Relaxed structures: ZrTiNbN3

Superlattices of ZrTiNbN3 and ZrTiWN3 were built with (0001) interfaces. Each has n planes of Nb and then n of W, and n was varied. Each stands free: its atoms and lattice relaxed, so the two kinds of layer share one in-plane lattice. The two pure crystals are given unstrained, in the same structure.

Zr2Ti2NbWN6 (P3m1), 2 + 2 superlattice, unstable to distortion according to a learned potential, relaxed in PBEsol:
{"group": "P3m1", "cell": {"a": 3.082, "c": 30.369}, "sites": [["N", "1a", 0, 0, 0.131], ["N", "1a", 0, 0, 0.3794], ["N", "1a", 0, 0, 0.6274], ["N", "1a", 0, 0, 0.8791], ["N", "1b", "1/3", "2/3", 0.2082], ["N", "1b", "1/3", "2/3", 0.4569], ["N", "1b", "1/3", "2/3", 0.7047], ["N", "1b", "1/3", "2/3", 0.9561], ["N", "1c", "2/3", "1/3", 0.0408], ["N", "1c", "2/3", "1/3", 0.2886], ["N", "1c", "2/3", "1/3", 0.5373], ["N", "1c", "2/3", "1/3", 0.7893], ["Nb", "1a", 0, 0, 0.7474], ["Nb", "1a", 0, 0, 0.9986], ["Ti", "1c", "2/3", "1/3", 0.1692], ["Ti", "1c", "2/3", "1/3", 0.4174], ["Ti", "1c", "2/3", "1/3", 0.6667], ["Ti", "1c", "2/3", "1/3", 0.9183], ["W", "1a", 0, 0, 0.2487], ["W", "1a", 0, 0, 0.4977], ["Zr", "1b", "1/3", "2/3", 0.0856], ["Zr", "1b", "1/3", "2/3", 0.3347], ["Zr", "1b", "1/3", "2/3", 0.5829], ["Zr", "1b", "1/3", "2/3", 0.834]]}
